Relaxed structures: CaGe2O5

The amount of Mg in CaGe2O5 was varied, by putting it in place of one Ge atom (4-fold site) in cells of 32 and 16 atoms. In each cell the atoms and the lattice relaxed.

CaGe2O5 (C2/c), relaxed in HSEsol:
{"group": "C2/c", "cell": {"a": 6.511, "b": 8.715, "c": 6.847, "beta": 113.33}, "sites": [["Ca", "4e", 0, 0.3284, 0.75], ["Ge", "4a", 0, 0, 0], ["Ge", "4e", 0, 0.315, 0.25], ["O", "4e", 0, 0.0684, 0.75], ["O", "8f", 0.105, 0.2019, 0.1015], ["O", "8f", 0.194, 0.4403, 0.4256]]}

Mg substituting for Ge (4-fold site) in CaGe2O5 (C2/c), 12.5% Mg, spin-polarized, relaxed in r2SCAN:
32
Lattice="6.6678 0 -0.1656 -0.4155 -4.4249 -6.3425 -0.4155 4.4249 -6.3425" pbc="T T T"
O 5.22 -0.527 -11.163
O 2.625 -0.523 -10.147
Ge 4.342 -0.014 -9.58
O -0.566 0.373 -9.077
O 4.734 -1.824 -8.997
Ge 3.648 -2.799 -8.032
O 3.648 0.616 -8.032
Ca 3.648 2.91 -8.032
Ca 0.314 -1.532 -7.949
Mg 0.314 1.706 -7.949
O 2.562 -1.824 -7.067
O 5.795 2.714 -7.023
O 4.455 -3.892 -6.927
O 1.194 0.373 -6.821
Ge 2.953 -0.014 -6.484
O 4.671 -0.523 -5.917
O 1.384 3.927 -5.859
O 3.303 1.792 -5.783
O -0.039 -2.628 -5.708
Ge 5.528 -1.676 -4.89
O 2.076 -0.527 -4.9
Ca 5.54 1.531 -4.93
Ca 2.172 -2.894 -4.791
Ge 2.184 2.749 -4.831
O 4.409 -2.633 -3.938
O 6.328 -0.498 -3.862
O 1.082 1.797 -3.847
Ge 1.445 -0.019 -3.15
O 3.256 0.533 -2.794
O 1.917 -1.711 -2.698
O 0.73 0.63 -1.606
Ge 0.014 -0.019 -0.063

Mg substituting for Ge (4-fold site) in CaGe2O5 (C2/c), 12.5% Mg, spin-polarized, relaxed in PBEsol:
32
Lattice="6.6735 0 -0.1634 -0.4179 -4.4323 -6.3424 -0.4179 4.4323 -6.3424" pbc="T T T"
O 5.235 -0.549 -11.162
O 2.606 -0.509 -10.132
Ge 4.346 -0.018 -9.592
O 4.746 -1.834 -9.003
O -0.574 0.371 -9.043
Ge 3.649 -2.804 -8.03
O 3.649 0.628 -8.03
Ca 3.649 2.917 -8.03
Ca 0.312 -1.536 -7.948
Mg 0.312 1.724 -7.948
O 2.551 -1.834 -7.057
O 5.781 2.712 -7.013
O 4.442 -3.908 -6.913
O 1.198 0.371 -6.854
Ge 2.951 -0.018 -6.468
O 4.691 -0.509 -5.928
O 1.398 3.94 -5.879
O 3.314 1.796 -5.782
O -0.026 -2.628 -5.712
Ge 5.534 -1.677 -4.888
O 2.062 -0.549 -4.898
Ca 5.534 1.538 -4.914
Ca 2.181 -2.894 -4.803
Ge 2.181 2.755 -4.83
O 4.401 -2.636 -3.936
O 6.317 -0.492 -3.839
O 1.068 1.804 -3.842
Ge 1.452 -0.02 -3.159
O 3.273 0.524 -2.805
O 1.934 -1.72 -2.704
O 0.73 0.642 -1.606
Ge 0.007 -0.02 -0.053

Mg substituting for Ge (4-fold site) in CaGe2O5 (C2/c), 12.5% Mg, spin-polarized, relaxed in r2SCAN+D3(BJ)-ATM:
32
Lattice="6.6393 0 -0.1569 -0.4216 -4.4169 -6.3285 -0.4216 4.4169 -6.3285" pbc="T T T"
O 5.189 -0.531 -11.132
O 2.595 -0.526 -10.11
Ge 4.313 -0.013 -9.554
O -0.565 0.377 -9.069
O 4.709 -1.818 -8.969
Ge 3.623 -2.793 -8.009
O 3.623 0.62 -8.009
Ca 3.623 2.909 -8.009
Ca 0.303 -1.524 -7.93
Mg 0.303 1.702 -7.93
O 2.536 -1.818 -7.048
O 5.757 2.71 -7.001
O 4.421 -3.881 -6.895
O 1.171 0.377 -6.791
Ge 2.932 -0.013 -6.464
O 4.65 -0.526 -5.907
O 1.38 3.916 -5.857
O 3.287 1.786 -5.764
O -0.039 -2.625 -5.694
Ge 5.499 -1.674 -4.872
O 2.057 -0.531 -4.886
Ca 5.51 1.523 -4.912
Ca 2.156 -2.894 -4.777
Ge 2.168 2.743 -4.817
O 4.38 -2.631 -3.925
O 6.287 -0.501 -3.832
O 1.067 1.792 -3.838
Ge 1.434 -0.019 -3.141
O 3.246 0.536 -2.794
O 1.909 -1.707 -2.688
O 0.725 0.634 -1.602
Ge 0.015 -0.019 -0.062

Mg substituting for Ge (4-fold site) in CaGe2O5 (C2/c), 12.5% Mg, spin-polarized, relaxed in HSEsol:
32
Lattice="6.6313 0 -0.1905 -0.3883 -4.3846 -6.2941 -0.3883 4.3846 -6.2941" pbc="T T T"
O 5.246 -0.51 -11.086
O 2.66 -0.519 -10.09
Ge 4.352 -0.011 -9.517
O -0.52 0.359 -9.035
O 4.739 -1.805 -8.944
Ge 3.659 -2.773 -7.987
O 3.659 0.614 -7.987
Ca 3.659 2.881 -7.987
Ca 0.344 -1.519 -7.891
Mg 0.344 1.687 -7.891
O 2.58 -1.805 -7.029
O 5.793 2.687 -6.988
O 4.469 -3.858 -6.897
O 1.207 0.359 -6.747
Ge 2.966 -0.011 -6.456
O 4.658 -0.519 -5.883
O 3.304 1.776 -5.754
O 1.393 3.893 -5.814
O -0.02 -2.606 -5.666
Ge 5.516 -1.666 -4.876
O 2.073 -0.51 -4.887
Ca 5.535 1.52 -4.925
Ca 2.172 -2.864 -4.755
Ge 2.191 2.718 -4.804
O 4.402 -2.609 -3.925
O 6.314 -0.491 -3.866
O 1.096 1.779 -3.823
Ge 1.443 -0.017 -3.13
O 3.238 0.526 -2.782
O 1.914 -1.698 -2.691
O 0.732 0.624 -1.597
Ge 0.021 -0.017 -0.065

Mg substituting for Ge (4-fold site) in CaGe2O5 (C2/c), 12.5% Mg, spin-polarized, relaxed in HSE06:
32
Lattice="6.7001 0 -0.2061 -0.3792 -4.416 -6.3538 -0.3792 4.416 -6.3538" pbc="T T T"
O 5.3 -0.509 -11.209
O 2.718 -0.515 -10.206
Ge 4.419 -0.011 -9.61
O -0.521 0.356 -9.102
O 4.794 -1.825 -9.042
Ge 3.714 -2.795 -8.071
O 3.714 0.613 -8.071
Ca 3.714 2.894 -8.071
Ca 0.363 -1.532 -7.968
Mg 0.363 1.69 -7.968
O 2.633 -1.825 -7.1
O 5.881 2.706 -7.072
O 4.539 -3.895 -6.994
O 1.248 0.356 -6.834
Ge 3.008 -0.011 -6.532
O 4.709 -0.515 -5.936
O 3.342 1.798 -5.82
O 1.404 3.928 -5.846
O -0.023 -2.622 -5.719
Ca 5.606 1.535 -4.99
Ge 5.579 -1.675 -4.936
O 2.127 -0.509 -4.933
Ge 2.227 2.741 -4.852
Ca 2.2 -2.881 -4.798
O 4.464 -2.618 -3.969
O 6.402 -0.488 -3.942
O 1.129 1.794 -3.863
Ge 1.464 -0.019 -3.154
O 3.267 0.521 -2.795
O 1.925 -1.71 -2.716
O 0.743 0.624 -1.614
Ge 0.021 -0.019 -0.074

Mg substituting for Ge (4-fold site) in CaGe2O5 (C2/c), 25% Mg, spin-polarized, relaxed in r2SCAN:
16
Lattice="3.368 -4.4724 -0.1207 3.368 4.4724 -0.1207 -3.0211 0 6.5132" pbc="T T T"
O 3.723 -2.628 0.51
O 1.778 -0.475 0.525
Ge 2.613 -1.695 1.508
Ca 2.613 1.605 1.508
O 2.613 4.028 1.508
O 1.503 -2.628 2.505
O 3.447 -0.475 2.49
Ge 1.816 4.399 3.185
O 2.254 2.683 3.63
O 0.181 0.406 3.699
O 1.102 -3.89 4.764
Ca 1.102 -1.595 4.764
Mg 1.102 1.722 4.764
O 2.023 0.406 5.829
O -0.049 2.683 5.898
Ge 0.389 4.399 6.343

Mg substituting for Ge (4-fold site) in CaGe2O5 (C2/c), 25% Mg, spin-polarized, relaxed in PBEsol:
16
Lattice="3.3565 -4.4536 -0.1128 3.3565 4.4536 -0.1128 -2.9944 0 6.5423" pbc="T T T"
O 3.718 -2.615 0.511
O 1.787 -0.462 0.516
Ge 2.608 -1.68 1.523
Ca 2.608 1.602 1.523
O 2.608 3.983 1.523
O 1.498 -2.615 2.534
O 3.429 -0.462 2.529
Ge 1.834 4.401 3.199
O 0.222 0.379 3.699
O 2.262 2.667 3.651
O 1.111 -3.857 4.794
Ca 1.111 -1.573 4.794
Mg 1.111 1.692 4.794
O 1.999 0.379 5.889
O -0.041 2.667 5.937
Ge 0.387 4.401 6.388

Mg substituting for Ge (4-fold site) in CaGe2O5 (C2/c), 25% Mg, spin-polarized, relaxed in r2SCAN+D3(BJ)-ATM:
16
Lattice="3.36 -4.4659 -0.121 3.36 4.4659 -0.121 -3.0154 0 6.4855" pbc="T T T"
O 3.72 -2.631 0.511
O 1.782 -0.483 0.51
Ge 2.606 -1.698 1.5
Ca 2.606 1.595 1.5
O 2.606 4.021 1.5
O 1.492 -2.631 2.49
O 3.431 -0.483 2.49
Ge 1.809 4.392 3.174
O 2.256 2.682 3.616
O 0.186 0.414 3.674
O 1.098 -3.879 4.743
Ca 1.098 -1.586 4.743
Mg 1.098 1.73 4.743
O 2.011 0.414 5.812
O -0.059 2.682 5.87
Ge 0.388 4.392 6.313

Mg substituting for Ge (4-fold site) in CaGe2O5 (C2/c), 25% Mg, spin-polarized, relaxed in HSEsol:
16
Lattice="3.382 -4.4439 -0.1275 3.382 4.4439 -0.1275 -3.0506 0 6.4066" pbc="T T T"
O 3.735 -2.62 0.492
O 1.789 -0.488 0.511
Ge 2.619 -1.697 1.474
Ca 2.619 1.619 1.474
O 2.619 4.039 1.474
O 3.45 -0.488 2.437
O 1.504 -2.62 2.456
Ge 1.781 4.359 3.119
O 0.158 0.411 3.641
O 2.263 2.669 3.557
O 1.094 -3.874 4.677
Ca 1.094 -1.623 4.677
Mg 1.094 1.762 4.677
O 2.03 0.411 5.713
O -0.075 2.669 5.798
Ge 0.407 4.359 6.236

Mg substituting for Ge (4-fold site) in CaGe2O5 (C2/c), 25% Mg, spin-polarized, relaxed in HSE06:
16
Lattice="3.4127 -4.4845 -0.1104 3.4127 4.4845 -0.1104 -3.0432 0 6.4587" pbc="T T T"
O 3.763 -2.632 0.514
O 1.813 -0.482 0.534
Ge 2.652 -1.696 1.504
Ca 2.652 1.656 1.504
O 2.652 4.079 1.504
O 1.541 -2.632 2.495
O 3.491 -0.482 2.475
Ge 1.81 4.386 3.141
O 2.285 2.688 3.594
O 0.152 0.412 3.738
O 1.13 -3.93 4.734
Ca 1.13 -1.662 4.734
Mg 1.13 1.779 4.734
O 2.109 0.412 5.729
O -0.025 2.688 5.873
Ge 0.451 4.386 6.326
